Computed properties of Hf2SnTiO8 (Cmm2)

Hf2SnTiO8 was modelled from Hf2ZrTiO8 (Cmm2; itself made from TiO2 by substitution) by replacing Zr by Sn.

How was it computed?
r2SCAN: meta-GGA DFT (our DFT code), gave the structure
HSE06: hybrid DFT (VASP), at the r2SCAN geometry
PBEsol: plane-wave DFT (our DFT code), relaxed for itself

Computing times, on virtual CPUs of a shared AMD EPYC server
Method | k-points | One run
r2SCAN (our DFT code) | 5×5×4 | 53 s on 1 CPU
PBEsol (our DFT code) | 5×5×4 | 33 s on 1 CPU
r2SCAN+D3(BJ)-ATM (our DFT code) | 5×5×4 | 29 s on 1 CPU
MVS (VASP) | 5×5×4 | not given
HSE06 (VASP) | 3×3×2 | not given
DD-RSH-CAM (VASP) | 3×3×2 | not given
One run is the wall time to compute the 12-atom cell from scratch, at fixed geometry with those k-points, plus any analysis of its bands, orbitals and charges, which differs between methods. One run of DD-RSH-CAM (VASP) leaves out the run for its permittivity.

A static permittivity above about 25 can be sensitive to the pseudopotentials for Hf and Ti. Programs then differ by 10 to 40%, and two that agree can share an error.

Where are the atoms?
Orthorhombic, Cmm2 (No. 35), with a = 6.726 Å, b = 6.744 Å, c = 6.299 Å
O 4e (0, 0.295, 0.749), 4d (0.190, 0, 0.988), 4e (0, 0.306, 0.253), 4d (0.192, 0, 0.511)
Ti 2a (0, 0, 0.749)
Sn 2b (0, 1/2, 0.505)
Hf 2b (0, 1/2, 0.994), 2a (0, 0, 0.250)

What does the calculation predict?
Band gap (eV): r2SCAN gives 2.83, HSE06 gives 4.04, PBEsol gives 2.35
Formation energy (eV/atom): r2SCAN gives −3.148, PBEsol gives −2.938
Volume per atom (Å³): r2SCAN gives 11.91, PBEsol gives 11.87
Mean static permittivity: r2SCAN gives 38.5, PBEsol gives 42.0
Bulk modulus (GPa): PBEsol gives 215
Harmonic-mean electron mass (m_e): r2SCAN gives 1.202, PBEsol gives 0.913

In r2SCAN the gap is direct; the valence edge is mainly O p; the conduction edge is mainly Ti d. In VASP, PBEsol gives a mean static permittivity of 37.6 (while in our DFT code it gives 42.0). The hybrid DD-RSH-CAM in the program VASP disagrees on the band gap, giving 5.36 eV.

What is known of its stability?
At 0 K, r2SCAN finds no imaginary vibration at the zone centre.